Trigonal Ga3Al3N2As4 from first principles

This crystal was derived from In3Al3N2P4 (P3m1; itself made from InP by substitution) by replacing P by As, then replacing In by Ga.

How was it computed?
VASP relaxed the cell in PBEsol, with PBE PAW potentials (N, Al, Ga_d, As), a 520 eV cutoff, Gaussian smearing of 0.1 eV. A copy was also relaxed with the machine-learned potential MACE-MPA-0.

Computing times, on virtual CPUs of a shared server
Method | k-points | One run
PBEsol (VASP) | 10×10×2 | 2.6 min on 2 CPUs
MACE-MPA-0 | n/a | under 1 s on 1 CPU
One run is the wall time to compute the 12-atom cell from scratch, at fixed geometry with those k-points, plus any analysis of its bands, orbitals and charges, which differs between methods.

A machine-learned potential finds that this structure, once disturbed, distorts and gains at least 103 meV per atom. The density of states is a broadened average over interpolated bands, and can be 20% or more from the value at the Fermi level itself.

What does the calculation predict?
Method | Formation energy (eV/atom) | Volume per atom (Å³) | Bulk modulus (GPa) | Density of states within 0.4 eV of E_F (states/eV per atom)
PBEsol | −0.266 | 18.48 | n/a | 0.09
MACE-MPA-0 | −0.316 | 18.95 | 75 | n/a

It has no band gap in PBEsol. Local-orbital revPBE+D3(BJ) in the program CP2K has no result, as it failed a test of convergence.

What is known of its stability?
At 0 K, MACE-MPA-0 finds no imaginary vibration in a supercell of 48 atoms.

Where are the atoms?
The crystal is trigonal, P3m1 (No. 156), with a = 3.721 Å, c = 18.498 Å. Its sites are N 1b (1/3, 2/3, 0.2839), 1b (1/3, 2/3, 0.9657); Al 1a (0, 0, 0.3050), 1b (1/3, 2/3, 0.8638), 1a (0, 0, 0.6767); As 1a (0, 0, 0.1246), 1b (1/3, 2/3, 0.6226), 1a (0, 0, 0.4386), 1a (0, 0, 0.8079); Ga 1b (1/3, 2/3, 0.1780), 1a (0, 0, 0.9915), 1b (1/3, 2/3, 0.4918).